Computed properties of WAl2NbCo8 (P3m1)

WAl2NbCo8 was modelled from TiTa2NbCo8 (P3m1; itself made from NbCo2 by substitution) by replacing Ta by Al, then replacing Ti by W.

PBEsol: plane-wave DFT, gave the structure
PET-OMat-S: machine-learned potential, relaxed for itself
r2SCAN: meta-GGA DFT, at the PBEsol geometry

Computing times, on virtual CPUs of a shared Intel Xeon (Granite Rapids) server
Method | k-points | One run
PBEsol | 7×7×4 | 1.7 min on 4 CPUs
r2SCAN | 7×7×4 | 5.5 min on 1 CPU
PET-OMat-S | n/a | under 1 s on 1 CPU
One run is the wall time to compute the 12-atom cell from scratch, at fixed geometry with those k-points, plus any analysis of its bands, orbitals and charges, which differs between methods.

The density of states is a broadened average over interpolated bands, and can be 20% or more from the value at the Fermi level itself. The spins were started parallel, and another order may lie lower.

The crystal is trigonal (P3m1). Its primitive cell in POSCAR format:
WAl2NbCo8
1.0
4.6244 0 0
-2.3122 -4.0048 0
0 0 -7.5369
W Co Nb Al
1 8 1 2
Direct
0.6667 0.3333 0.5771
0 0 0.4946
0 0 0.995
0.6617 0.8309 0.7445
0.1691 0.3383 0.7445
0.1691 0.8309 0.7445
0.3394 0.1697 0.2498
0.8303 0.6606 0.2498
0.8303 0.1697 0.2498
0.3333 0.6667 0.0726
0.3333 0.6667 0.4415
0.6667 0.3333 0.9365

At 0 K, PET-OMat-S finds it unstable, with imaginary vibration at the zone centre (down to 50i cm⁻¹).

Property | Method and value
Formation energy (eV/atom) | PBEsol gives −0.196, PET-OMat-S gives −0.160
Spin moment per atom (μB) | PBEsol gives 0.23, r2SCAN gives 0.90
Volume per atom (Å³) | PBEsol gives 11.63, PET-OMat-S gives 12.04
Bulk modulus (GPa) | PET-OMat-S gives 201
Density of states within 0.4 eV of E_F (states/eV per atom) | PBEsol gives 1.20, r2SCAN gives 0.98

It has no band gap in PBEsol, and the states at the Fermi level are mainly Co d.